Relaxed structures: YCoAl5

A uniaxial stress strained YCoAl5 along [100]. Positive strain is tensile. Indices refer to the conventional cell of the ordered crystal (P4/mmm). The atoms and the rest of the lattice relaxed, so that the only stress is the imposed one.

YCoAl5 (P4/mmm), relaxed in r2SCAN+rVV10 (our DFT code):
{"group": "P4/mmm", "cell": {"a": 4.173, "c": 6.818}, "sites": [["Al", "1c", 0.5, 0.5, 0], ["Al", "4i", 0, 0.5, 0.3123], ["Co", "1b", 0, 0, 0.5], ["Y", "1a", 0, 0, 0]]}

YCoAl5 (P4/mmm), relaxed in OFR2 (VASP):
{"group": "P4/mmm", "cell": {"a": 4.161, "c": 6.802}, "sites": [["Al", "1c", 0.5, 0.5, 0], ["Al", "4i", 0, 0.5, 0.3116], ["Co", "1b", 0, 0, 0.5], ["Y", "1a", 0, 0, 0]]}

YCoAl5 (P4/mmm), +1% uniaxial strain along [100], relaxed in r2SCAN (our DFT code):
{"group": "Pmmm", "cell": {"a": 4.175, "b": 4.223, "c": 6.818}, "sites": [["Al", "1f", 0.5, 0.5, 0], ["Al", "2r", 0, 0.5, 0.3124], ["Al", "2s", 0.5, 0, 0.3124], ["Co", "1c", 0, 0, 0.5], ["Y", "1a", 0, 0, 0]]}

YCoAl5 (P4/mmm), +1% uniaxial strain along [100], relaxed in PBEsol (our DFT code):
{"group": "Pmmm", "cell": {"a": 4.154, "b": 4.202, "c": 6.803}, "sites": [["Al", "1f", 0.5, 0.5, 0], ["Al", "2r", 0, 0.5, 0.3115], ["Al", "2s", 0.5, 0, 0.3114], ["Co", "1c", 0, 0, 0.5], ["Y", "1a", 0, 0, 0]]}

YCoAl5 (P4/mmm), +1% uniaxial strain along [100], relaxed in r2SCAN+rVV10 (our DFT code):
{"group": "Pmmm", "cell": {"a": 4.167, "b": 4.215, "c": 6.807}, "sites": [["Al", "1f", 0.5, 0.5, 0], ["Al", "2r", 0, 0.5, 0.3123], ["Al", "2s", 0.5, 0, 0.3122], ["Co", "1c", 0, 0, 0.5], ["Y", "1a", 0, 0, 0]]}

YCoAl5 (P4/mmm), +1% uniaxial strain along [100], relaxed in OFR2 (VASP):
{"group": "Pmmm", "cell": {"a": 4.155, "b": 4.203, "c": 6.791}, "sites": [["Al", "1f", 0.5, 0.5, 0], ["Al", "2r", 0, 0.5, 0.3115], ["Al", "2s", 0.5, 0, 0.3114], ["Co", "1c", 0, 0, 0.5], ["Y", "1a", 0, 0, 0]]}

YCoAl5 (P4/mmm), +1% uniaxial strain along [100], relaxed in HSE06 (our DFT code):
{"group": "Pmmm", "cell": {"a": 4.159, "b": 4.206, "c": 6.836}, "sites": [["Al", "1f", 0.5, 0.5, 0], ["Al", "2r", 0, 0.5, 0.3134], ["Al", "2s", 0.5, 0, 0.3134], ["Co", "1c", 0, 0, 0.5], ["Y", "1a", 0, 0, 0]]}

YCoAl5 (P4/mmm), +2% uniaxial strain along [100], relaxed in r2SCAN (our DFT code):
{"group": "Pmmm", "cell": {"a": 4.169, "b": 4.265, "c": 6.808}, "sites": [["Al", "1f", 0.5, 0.5, 0], ["Al", "2r", 0, 0.5, 0.3122], ["Al", "2s", 0.5, 0, 0.3123], ["Co", "1c", 0, 0, 0.5], ["Y", "1a", 0, 0, 0]]}

YCoAl5 (P4/mmm), +2% uniaxial strain along [100], relaxed in PBEsol (our DFT code):
{"group": "Pmmm", "cell": {"a": 4.148, "b": 4.243, "c": 6.792}, "sites": [["Al", "1f", 0.5, 0.5, 0], ["Al", "2r", 0, 0.5, 0.3114], ["Al", "2s", 0.5, 0, 0.3113], ["Co", "1c", 0, 0, 0.5], ["Y", "1a", 0, 0, 0]]}

YCoAl5 (P4/mmm), +2% uniaxial strain along [100], relaxed in r2SCAN+rVV10 (our DFT code):
{"group": "Pmmm", "cell": {"a": 4.161, "b": 4.257, "c": 6.796}, "sites": [["Al", "1f", 0.5, 0.5, 0], ["Al", "2r", 0, 0.5, 0.3121], ["Al", "2s", 0.5, 0, 0.3121], ["Co", "1c", 0, 0, 0.5], ["Y", "1a", 0, 0, 0]]}

YCoAl5 (P4/mmm), +2% uniaxial strain along [100], relaxed in OFR2 (VASP):
{"group": "Pmmm", "cell": {"a": 4.15, "b": 4.244, "c": 6.78}, "sites": [["Al", "1f", 0.5, 0.5, 0], ["Al", "2r", 0, 0.5, 0.3114], ["Al", "2s", 0.5, 0, 0.3114], ["Co", "1c", 0, 0, 0.5], ["Y", "1a", 0, 0, 0]]}

YCoAl5 (P4/mmm), +2% uniaxial strain along [100], relaxed in HSE06 (our DFT code):
{"group": "Pmmm", "cell": {"a": 4.154, "b": 4.248, "c": 6.827}, "sites": [["Al", "1f", 0.5, 0.5, 0], ["Al", "2r", 0, 0.5, 0.3132], ["Al", "2s", 0.5, 0, 0.3133], ["Co", "1c", 0, 0, 0.5], ["Y", "1a", 0, 0, 0]]}

YCoAl5 (P4/mmm), +3% uniaxial strain along [100], relaxed in r2SCAN (our DFT code):
{"group": "Pmmm", "cell": {"a": 4.164, "b": 4.307, "c": 6.799}, "sites": [["Al", "1f", 0.5, 0.5, 0], ["Al", "2r", 0, 0.5, 0.312], ["Al", "2s", 0.5, 0, 0.3122], ["Co", "1c", 0, 0, 0.5], ["Y", "1a", 0, 0, 0]]}

YCoAl5 (P4/mmm), +3% uniaxial strain along [100], relaxed in PBEsol (our DFT code):
{"group": "Pmmm", "cell": {"a": 4.143, "b": 4.285, "c": 6.781}, "sites": [["Al", "1f", 0.5, 0.5, 0], ["Al", "2r", 0, 0.5, 0.3113], ["Al", "2s", 0.5, 0, 0.3112], ["Co", "1c", 0, 0, 0.5], ["Y", "1a", 0, 0, 0]]}

YCoAl5 (P4/mmm), +3% uniaxial strain along [100], relaxed in r2SCAN+rVV10 (our DFT code):
{"group": "Pmmm", "cell": {"a": 4.157, "b": 4.298, "c": 6.787}, "sites": [["Al", "1f", 0.5, 0.5, 0], ["Al", "2r", 0, 0.5, 0.3119], ["Al", "2s", 0.5, 0, 0.312], ["Co", "1c", 0, 0, 0.5], ["Y", "1a", 0, 0, 0]]}

YCoAl5 (P4/mmm), +3% uniaxial strain along [100], relaxed in OFR2 (VASP):
{"group": "Pmmm", "cell": {"a": 4.145, "b": 4.286, "c": 6.77}, "sites": [["Al", "1f", 0.5, 0.5, 0], ["Al", "2r", 0, 0.5, 0.3113], ["Al", "2s", 0.5, 0, 0.3113], ["Co", "1c", 0, 0, 0.5], ["Y", "1a", 0, 0, 0]]}

YCoAl5 (P4/mmm), +3% uniaxial strain along [100], relaxed in HSE06 (our DFT code):
{"group": "Pmmm", "cell": {"a": 4.149, "b": 4.29, "c": 6.817}, "sites": [["Al", "1f", 0.5, 0.5, 0], ["Al", "2r", 0, 0.5, 0.313], ["Al", "2s", 0.5, 0, 0.3133], ["Co", "1c", 0, 0, 0.5], ["Y", "1a", 0, 0, 0]]}

YCoAl5 (P4/mmm), +3% uniaxial strain along [100], other dimensions held, relaxed in r2SCAN (our DFT code):
{"group": "Pmmm", "cell": {"a": 4.181, "b": 4.307, "c": 6.829}, "sites": [["Al", "1f", 0.5, 0.5, 0], ["Al", "2r", 0, 0.5, 0.3124], ["Al", "2s", 0.5, 0, 0.3125], ["Co", "1c", 0, 0, 0.5], ["Y", "1a", 0, 0, 0]]}

YCoAl5 (P4/mmm), +3% uniaxial strain along [100], other dimensions held, relaxed in PBEsol (our DFT code):
{"group": "Pmmm", "cell": {"a": 4.16, "b": 4.285, "c": 6.815}, "sites": [["Al", "1f", 0.5, 0.5, 0], ["Al", "2r", 0, 0.5, 0.3116], ["Al", "2s", 0.5, 0, 0.3116], ["Co", "1c", 0, 0, 0.5], ["Y", "1a", 0, 0, 0]]}

YCoAl5 (P4/mmm), +3% uniaxial strain along [100], other dimensions held, relaxed in r2SCAN+rVV10 (our DFT code):
{"group": "Pmmm", "cell": {"a": 4.173, "b": 4.298, "c": 6.818}, "sites": [["Al", "1f", 0.5, 0.5, 0], ["Al", "2r", 0, 0.5, 0.3123], ["Al", "2s", 0.5, 0, 0.3124], ["Co", "1c", 0, 0, 0.5], ["Y", "1a", 0, 0, 0]]}

YCoAl5 (P4/mmm), +3% uniaxial strain along [100], other dimensions held, relaxed in OFR2 (VASP):
{"group": "Pmmm", "cell": {"a": 4.161, "b": 4.286, "c": 6.803}, "sites": [["Al", "1f", 0.5, 0.5, 0], ["Al", "2r", 0, 0.5, 0.3116], ["Al", "2s", 0.5, 0, 0.3117], ["Co", "1c", 0, 0, 0.5], ["Y", "1a", 0, 0, 0]]}

YCoAl5 (P4/mmm), +3% uniaxial strain along [100], other dimensions held, relaxed in HSE06 (our DFT code):
{"group": "Pmmm", "cell": {"a": 4.165, "b": 4.29, "c": 6.846}, "sites": [["Al", "1f", 0.5, 0.5, 0], ["Al", "2r", 0, 0.5, 0.3133], ["Al", "2s", 0.5, 0, 0.3136], ["Co", "1c", 0, 0, 0.5], ["Y", "1a", 0, 0, 0]]}
